Relaxed structures: CaCu12

One point defect at a time was put into CaCu12: Cu vacancy (site 2 of 3); Cu vacancy (site 3 of 3). The perfect cell has 26 atoms. Its lattice was held, and the atoms relaxed.

CaCu12 (C2/m), relaxed in r2SCAN+D3(BJ)-ATM:
{"group": "C2/m", "cell": {"a": 9.622, "b": 8.361, "c": 4.762, "beta": 119.66}, "sites": [["Ca", "2a", 0, 0, 0], ["Cu", "4e", 0.25, 0.25, 0], ["Cu", "4f", 0.25, 0.25, 0.5], ["Cu", "4g", 0, 0.3565, 0], ["Cu", "4h", 0, 0.2267, 0.5], ["Cu", "4i", 0.1436, 0.5, 0.6441], ["Cu", "4i", 0.2265, 0, 0.7265]]}

A neutral Cu vacancy (site 2 of 3) in CaCu12 (C2/m), 26-atom cell, relaxed in r2SCAN:
25
Lattice="-4.1978 -4.198 2.3934 -4.1978 4.198 -2.3934 4.1978 -4.1974 -7.1791" pbc="T T T"
Cu -0.007 -1.847 -7.193
Cu -1.922 -0.004 -7.181
Cu 2.098 -6.265 -5.998
Cu -2.067 -2.1 -5.98
Cu 2.084 -2.118 -5.984
Cu 0.004 -5.426 -4.769
Cu -2.257 -4.205 -4.765
Cu 0.015 -2.994 -4.765
Cu -4.181 -2.319 -4.8
Cu -2.985 0 -4.786
Cu -6.277 -2.098 -3.588
Cu -2.08 -2.099 -3.592
Ca -4.187 -4.198 -2.393
Cu -1.182 -4.198 -2.393
Cu 0.017 -1.878 -2.379
Cu -4.183 -1.203 -2.414
Cu -1.922 0.005 -2.392
Cu -4.194 1.229 -2.41
Cu -6.265 -2.098 -1.199
Cu -2.114 -2.079 -1.196
Cu -2.1 2.067 -1.181
Cu -2.257 -4.191 -0.021
Cu -4.205 -2.351 0.014
Ca -8.363 0 0
Cu -3.23 0 0

A neutral Cu vacancy (site 2 of 3) in CaCu12 (C2/m), 26-atom cell, relaxed in PBEsol:
25
Lattice="-4.1779 -4.1782 2.382 -4.1779 4.1782 -2.382 4.1779 -4.1772 -7.1442" pbc="T T T"
Cu -0.004 -1.822 -7.159
Cu -1.904 -0.004 -7.147
Cu 2.09 -6.238 -5.968
Cu -2.057 -2.093 -5.952
Cu 2.075 -2.108 -5.955
Cu -4.161 -2.318 -4.777
Cu -2.967 0.001 -4.763
Cu 0.006 -5.403 -4.748
Cu -2.254 -4.184 -4.743
Cu 0.015 -2.977 -4.744
Cu -6.247 -2.089 -3.57
Cu -2.07 -2.089 -3.574
Ca -4.167 -4.178 -2.381
Cu -1.18 -4.178 -2.381
Cu 0.017 -1.859 -2.368
Cu -4.163 -1.2 -2.4
Cu -1.904 0.005 -2.38
Cu -4.172 1.226 -2.397
Cu -6.235 -2.085 -1.192
Cu -2.103 -2.069 -1.189
Cu -2.088 2.061 -1.176
Cu -2.254 -4.171 -0.019
Cu -4.182 -2.355 0.015
Ca -8.329 0 0
Cu -3.228 0 0

A neutral Cu vacancy (site 2 of 3) in CaCu12 (C2/m), 26-atom cell, relaxed in r2SCAN+D3(BJ)-ATM:
25
Lattice="-4.1805 -4.1806 2.3813 -4.1805 4.1806 -2.3813 4.1805 -4.1802 -7.1431" pbc="T T T"
Cu -0.006 -1.833 -7.157
Cu -1.908 -0.005 -7.144
Cu 2.09 -6.241 -5.967
Cu -2.058 -2.096 -5.952
Cu 2.076 -2.11 -5.954
Cu -4.163 -2.317 -4.776
Cu -2.971 0 -4.762
Cu 0.005 -5.404 -4.746
Cu -2.252 -4.188 -4.744
Cu 0.015 -2.982 -4.742
Cu -6.251 -2.089 -3.569
Cu -2.07 -2.091 -3.574
Ca -4.169 -4.18 -2.381
Cu -1.176 -4.18 -2.381
Cu 0.017 -1.863 -2.367
Cu -4.165 -1.198 -2.401
Cu -1.908 0.005 -2.38
Cu -4.176 1.223 -2.397
Cu -6.238 -2.085 -1.191
Cu -2.105 -2.07 -1.19
Cu -2.09 2.061 -1.176
Cu -2.252 -4.173 -0.018
Cu -4.187 -2.348 0.014
Ca -8.329 0 0
Cu -3.231 0 0

A neutral Cu vacancy (site 3 of 3) in CaCu12 (C2/m), 26-atom cell, relaxed in r2SCAN:
25
Lattice="-4.1978 -4.198 2.3934 -4.1978 4.198 -2.3934 4.1978 -4.1974 -7.1791" pbc="T T T"
Ca -0.032 0.006 -9.499
Cu -2.095 -2.062 -8.357
Cu 2.106 -2.106 -8.367
Cu -1.233 -4.204 -7.169
Cu 0.03 -2.035 -7.168
Cu 2.106 -2.148 -5.963
Cu -2.091 -2.049 -6.002
Cu -2.095 2.063 -6.002
Ca -0.032 -0.005 -4.86
Cu 0.015 -5.402 -4.792
Cu -2.271 -4.198 -4.786
Cu 0.015 -2.993 -4.78
Cu -4.168 -2.162 -4.797
Cu -3.006 0.043 -4.757
Cu -2.091 -2.092 -3.599
Cu -1.233 -4.192 -2.403
Cu 0.004 -1.897 -2.402
Cu -4.206 -1.21 -2.391
Cu -1.893 0 -2.393
Cu -4.206 1.211 -2.396
Cu -6.294 -2.095 -1.198
Cu -2.096 -2.103 -1.195
Cu -2.309 -4.198 0
Cu -4.194 -2.301 0.01
Cu -3.006 -0.043 -0.03

A neutral Cu vacancy (site 3 of 3) in CaCu12 (C2/m), 26-atom cell, relaxed in PBEsol:
25
Lattice="-4.1779 -4.1782 2.382 -4.1779 4.1782 -2.382 4.1779 -4.1772 -7.1442" pbc="T T T"
Ca -0.03 0.007 -9.461
Cu -1.231 -4.174 -7.134
Cu 0.03 -2.001 -7.135
Cu -2.08 -2.028 -5.972
Cu -2.084 2.041 -5.972
Cu -2.08 -6.27 -5.946
Cu 2.094 -6.218 -5.935
Cu 2.098 -2.149 -5.935
Cu 0.011 -5.379 -4.763
Cu -2.275 -4.177 -4.763
Cu 0.011 -2.976 -4.762
Cu -4.148 -2.176 -4.772
Ca -0.03 -0.005 -4.828
Cu -2.993 0.037 -4.731
Cu -2.08 -2.084 -3.579
Cu -1.231 -4.181 -2.391
Cu 0.006 -1.882 -2.39
Cu -4.184 -1.208 -2.382
Cu -1.872 0 -2.382
Cu -4.184 1.208 -2.381
Cu -6.262 -2.084 -1.192
Cu -2.084 -2.094 -1.189
Cu -2.303 -4.178 0
Cu -4.172 -2.296 0.009
Cu -2.993 -0.036 -0.032

A neutral Cu vacancy (site 3 of 3) in CaCu12 (C2/m), 26-atom cell, relaxed in r2SCAN+D3(BJ)-ATM:
25
Lattice="-4.1805 -4.1806 2.3813 -4.1805 4.1806 -2.3813 4.1805 -4.1802 -7.1431" pbc="T T T"
Ca -0.033 0.006 -9.453
Cu -1.228 -4.181 -7.135
Cu 0.03 -2.01 -7.133
Cu -2.08 -2.034 -5.972
Cu -2.085 2.047 -5.972
Cu -2.082 -6.276 -5.944
Cu 2.096 -6.227 -5.933
Cu 2.1 -2.146 -5.933
Cu 0.015 -5.379 -4.765
Cu -2.274 -4.18 -4.762
Cu 0.015 -2.982 -4.759
Cu -4.15 -2.17 -4.772
Ca -0.033 -0.005 -4.834
Cu -2.994 0.039 -4.739
Cu -2.082 -2.085 -3.58
Cu -1.228 -4.179 -2.389
Cu 0.005 -1.883 -2.39
Cu -4.189 -1.206 -2.38
Cu -1.878 0 -2.381
Cu -4.189 1.206 -2.382
Cu -6.267 -2.086 -1.192
Cu -2.087 -2.094 -1.188
Cu -2.307 -4.18 0
Cu -4.176 -2.297 0.009
Cu -2.994 -0.039 -0.024
